Relaxed structures: Sb2SiWO8

In Sb2SiWO8, every Sb atom was replaced by P, As or Bi. Each began in the structure of Sb2SiWO8, and the atoms and the lattice relaxed within its symmetry.

As2SiWO8 (Pm), held on the lattice of Sb2SiWO8, relaxed in rev-vdW-DF2 (VASP):
{"group": "Pm", "cell": {"a": 5.021, "b": 6.965, "c": 5.381, "beta": 96.42}, "sites": [["As", "1a", 0.8247, 0, 0.2791], ["As", "1b", 0.1879, 0.5, 0.7014], ["O", "1a", 0.135, 0, 0.1533], ["O", "1a", 0.6093, 0, 0.9854], ["O", "1b", 0.3394, 0.5, 0.0486], ["O", "1b", 0.8377, 0.5, 0.7982], ["O", "2c", 0.2121, 0.203, 0.7332], ["O", "2c", 0.8281, 0.3052, 0.2899], ["Si", "1a", 0.2783, 0, 0.8858], ["W", "1b", 0.7072, 0.5, 0.1021]]}
